Relaxed structures: Ca2Mg3Y

Films of Ca2Mg3Y with (110) faces were cut to different thicknesses. Each has the bulk's composition, and bare surfaces. The in-plane lattice was held at the bulk's, and all atoms relaxed.

Ca2Mg3Y (P4/mmm), relaxed in r2SCAN:
{"group": "P4/mmm", "cell": {"a": 3.911, "c": 11.779}, "sites": [["Ca", "2g", 0, 0, 0.3273], ["Mg", "1d", 0.5, 0.5, 0.5], ["Mg", "2h", 0.5, 0.5, 0.1561], ["Y", "1a", 0, 0, 0]]}

Ca2Mg3Y (P4/mmm), relaxed in PBEsol:
{"group": "P4/mmm", "cell": {"a": 3.845, "c": 11.739}, "sites": [["Ca", "2g", 0, 0, 0.3269], ["Mg", "1d", 0.5, 0.5, 0.5], ["Mg", "2h", 0.5, 0.5, 0.1557], ["Y", "1a", 0, 0, 0]]}

Ca2Mg3Y (P4/mmm), relaxed in r2SCAN+D3(BJ):
{"group": "P4/mmm", "cell": {"a": 3.879, "c": 11.701}, "sites": [["Ca", "2g", 0, 0, 0.3276], ["Mg", "1d", 0.5, 0.5, 0.5], ["Mg", "2h", 0.5, 0.5, 0.157], ["Y", "1a", 0, 0, 0]]}

The (110) surface of Ca2Mg3Y (P4/mmm), 5.4 Å film, relaxed in r2SCAN:
12
Lattice="11.7792 0 0 0 5.5314 0 0 0 15.6982" pbc="T T F"
Ca 3.844 2.766 6.427
Ca 7.936 2.766 6.427
Mg 1.899 0 6.474
Mg 9.88 0 6.474
Mg 5.89 0 6.706
Y 0 2.766 6.743
Y 0 0 8.955
Mg 5.89 2.766 8.992
Mg 1.899 2.766 9.224
Mg 9.88 2.766 9.224
Ca 3.844 0 9.271
Ca 7.936 0 9.271

The (110) surface of Ca2Mg3Y (P4/mmm), 5.4 Å film, relaxed in PBEsol:
12
Lattice="11.7372 0 0 0 5.4378 0 0 0 15.6982" pbc="T T F"
Mg 1.868 0 6.476
Mg 9.869 0 6.476
Ca 3.816 2.719 6.46
Ca 7.921 2.719 6.46
Mg 5.869 0 6.72
Y 0 2.719 6.767
Y 0 0 8.931
Mg 5.869 2.719 8.978
Ca 3.816 0 9.238
Ca 7.921 0 9.238
Mg 1.868 2.719 9.222
Mg 9.869 2.719 9.222

The (110) surface of Ca2Mg3Y (P4/mmm), 5.4 Å film, relaxed in r2SCAN+D3(BJ):
12
Lattice="11.6938 0 0 0 5.4876 0 0 0 15.6982" pbc="T T F"
Ca 3.831 2.744 6.381
Ca 7.863 2.744 6.381
Mg 1.91 0 6.515
Mg 9.784 0 6.515
Mg 5.847 0 6.734
Y 0 2.744 6.724
Y 0 0 8.974
Mg 5.847 2.744 8.965
Mg 1.91 2.744 9.184
Mg 9.784 2.744 9.184
Ca 3.831 0 9.317
Ca 7.863 0 9.317

The (110) surface of Ca2Mg3Y (P4/mmm), 8.1 Å film, relaxed in r2SCAN:
18
Lattice="11.7792 0 0 0 5.5314 0 0 0 18.3965" pbc="T T F"
Ca 3.852 2.766 6.348
Ca 7.927 2.766 6.348
Mg 1.819 0 6.515
Mg 9.961 0 6.515
Mg 5.89 0 6.595
Y 0 2.766 6.723
Y 0 0 9.198
Ca 3.841 0 9.198
Ca 7.939 0 9.198
Mg 1.999 2.766 9.198
Mg 5.89 2.766 9.198
Mg 9.78 2.766 9.198
Y 0 2.766 11.673
Mg 5.89 0 11.801
Mg 1.819 0 11.882
Mg 9.961 0 11.882
Ca 3.852 2.766 12.049
Ca 7.927 2.766 12.049

The (110) surface of Ca2Mg3Y (P4/mmm), 8.1 Å film, relaxed in PBEsol:
18
Lattice="11.7372 0 0 0 5.4378 0 0 0 18.3965" pbc="T T F"
Ca 3.832 2.719 6.39
Ca 7.906 2.719 6.39
Mg 1.807 0 6.558
Mg 9.93 0 6.558
Mg 5.869 0 6.65
Y 0 2.719 6.762
Y 0 0 9.198
Ca 3.825 0 9.198
Ca 7.913 0 9.198
Mg 1.98 2.719 9.198
Mg 5.869 2.719 9.198
Mg 9.757 2.719 9.198
Y 0 2.719 11.634
Mg 5.869 0 11.746
Mg 1.807 0 11.838
Mg 9.93 0 11.838
Ca 3.832 2.719 12.007
Ca 7.906 2.719 12.007

The (110) surface of Ca2Mg3Y (P4/mmm), 8.1 Å film, relaxed in r2SCAN+D3(BJ):
18
Lattice="11.6938 0 0 0 5.4876 0 0 0 18.3965" pbc="T T F"
Ca 3.827 2.744 6.343
Ca 7.867 2.744 6.343
Mg 1.814 0 6.521
Mg 9.88 0 6.521
Mg 5.847 0 6.604
Y 0 2.744 6.719
Y 0 0 9.198
Ca 3.815 0 9.198
Ca 7.879 0 9.198
Mg 1.99 2.744 9.198
Mg 5.847 2.744 9.198
Mg 9.704 2.744 9.198
Y 0 2.744 11.678
Mg 5.847 0 11.792
Mg 1.814 0 11.876
Mg 9.88 0 11.876
Ca 3.827 2.744 12.053
Ca 7.867 2.744 12.053

The (110) surface of Ca2Mg3Y (P4/mmm), 10.8 Å film, relaxed in r2SCAN:
24
Lattice="11.7792 0 0 0 5.5314 0 0 0 21.0947" pbc="T T F"
Ca 3.828 2.766 6.29
Ca 7.952 2.766 6.29
Mg 1.807 0 6.519
Mg 5.89 0 6.509
Mg 9.972 0 6.519
Y 0 2.766 6.702
Mg 5.89 2.766 9.024
Y 0 0 9.207
Ca 3.892 0 9.155
Ca 7.887 0 9.155
Mg 1.964 2.766 9.171
Mg 9.815 2.766 9.171
Mg 1.964 0 11.924
Mg 9.815 0 11.924
Y 0 2.766 11.888
Ca 3.892 2.766 11.94
Ca 7.887 2.766 11.94
Mg 5.89 0 12.071
Y 0 0 14.393
Mg 1.807 2.766 14.576
Mg 5.89 2.766 14.586
Mg 9.972 2.766 14.576
Ca 3.828 0 14.805
Ca 7.952 0 14.805

The (110) surface of Ca2Mg3Y (P4/mmm), 10.8 Å film, relaxed in PBEsol:
24
Lattice="11.7372 0 0 0 5.4378 0 0 0 21.0947" pbc="T T F"
Ca 3.8 2.719 6.366
Ca 7.937 2.719 6.366
Mg 1.794 0 6.571
Mg 5.869 0 6.565
Mg 9.944 0 6.571
Y 0 2.719 6.765
Mg 5.869 2.719 9.065
Y 0 0 9.21
Ca 3.872 0 9.167
Ca 7.866 0 9.167
Mg 1.934 2.719 9.211
Mg 9.803 2.719 9.211
Mg 1.934 0 11.884
Mg 9.803 0 11.884
Y 0 2.719 11.885
Ca 3.872 2.719 11.928
Ca 7.866 2.719 11.928
Mg 5.869 0 12.03
Y 0 0 14.329
Mg 1.794 2.719 14.524
Mg 5.869 2.719 14.53
Mg 9.944 2.719 14.524
Ca 3.8 0 14.729
Ca 7.937 0 14.729

The (110) surface of Ca2Mg3Y (P4/mmm), 10.8 Å film, relaxed in r2SCAN+D3(BJ):
24
Lattice="11.6938 0 0 0 5.4876 0 0 0 21.0947" pbc="T T F"
Ca 3.806 2.744 6.287
Ca 7.888 2.744 6.287
Mg 5.847 0 6.537
Mg 1.805 0 6.552
Mg 9.889 0 6.552
Y 0 2.744 6.704
Mg 5.847 2.744 9.012
Y 0 0 9.227
Ca 3.872 0 9.175
Ca 7.822 0 9.175
Mg 1.96 2.744 9.164
Mg 9.734 2.744 9.164
Mg 1.96 0 11.931
Mg 9.734 0 11.931
Y 0 2.744 11.867
Ca 3.872 2.744 11.919
Ca 7.822 2.744 11.919
Mg 5.847 0 12.083
Y 0 0 14.391
Mg 1.805 2.744 14.543
Mg 9.889 2.744 14.543
Mg 5.847 2.744 14.558
Ca 3.806 0 14.808
Ca 7.888 0 14.808
